Relaxed structures: Ti3MoCo4

In Ti3MoCo4, every Co atom was replaced by Ni, Cu or Ir. Each began in the structure of Ti3MoCo4, and the atoms and the lattice relaxed within its symmetry.

Ti3MoCo4 (R-3m), spin-polarized, relaxed in r2SCAN (VASP):
{"group": "R-3m", "cell": {"a": 4.234, "c": 20.712}, "sites": [["Co", "6c", 0, 0, 0.124], ["Co", "6c", 0, 0, 0.374], ["Mo", "3b", 0, 0, 0.5], ["Ti", "3a", 0, 0, 0], ["Ti", "6c", 0, 0, 0.2481]]}

Ti3MoNi4 (R-3m), unstable to distortion according to a learned potential, relaxed in PBEsol (VASP):
{"group": "R-3m", "cell": {"a": 4.143, "c": 21.06}, "sites": [["Mo", "3b", 0, 0, 0.5], ["Ni", "6c", 0, 0, 0.1078], ["Ni", "6c", 0, 0, 0.3739], ["Ti", "3a", 0, 0, 0], ["Ti", "6c", 0, 0, 0.2329]]}

Ti3MoCu4 (R-3m), unstable to distortion according to a learned potential, relaxed in PBEsol (VASP):
{"group": "R-3m", "cell": {"a": 4.272, "c": 20.915}, "sites": [["Cu", "6c", 0, 0, 0.1156], ["Cu", "6c", 0, 0, 0.368], ["Mo", "3b", 0, 0, 0.5], ["Ti", "3a", 0, 0, 0], ["Ti", "6c", 0, 0, 0.238]]}

Ti3MoIr4 (R-3m), unstable to distortion according to a learned potential, relaxed in PBEsol (VASP):
{"group": "R-3m", "cell": {"a": 4.316, "c": 21.954}, "sites": [["Ir", "6c", 0, 0, 0.1114], ["Ir", "6c", 0, 0, 0.3723], ["Mo", "3b", 0, 0, 0.5], ["Ti", "3a", 0, 0, 0], ["Ti", "6c", 0, 0, 0.238]]}

Ti3MoIr4 (R-3m), held on the lattice of Ti3MoCo4, relaxed in r2SCAN (VASP):
{"group": "R-3m", "cell": {"a": 4.234, "c": 20.712}, "sites": [["Ir", "6c", 0, 0, 0.1128], ["Ir", "6c", 0, 0, 0.371], ["Mo", "3b", 0, 0, 0.5], ["Ti", "3a", 0, 0, 0], ["Ti", "6c", 0, 0, 0.239]]}

Ti3MoIr4 (R-3m), held on the lattice of Ti3MoCo4, relaxed in PBEsol (VASP):
{"group": "R-3m", "cell": {"a": 4.17, "c": 20.384}, "sites": [["Ir", "6c", 0, 0, 0.1132], ["Ir", "6c", 0, 0, 0.371], ["Mo", "3b", 0, 0, 0.5], ["Ti", "3a", 0, 0, 0], ["Ti", "6c", 0, 0, 0.2393]]}
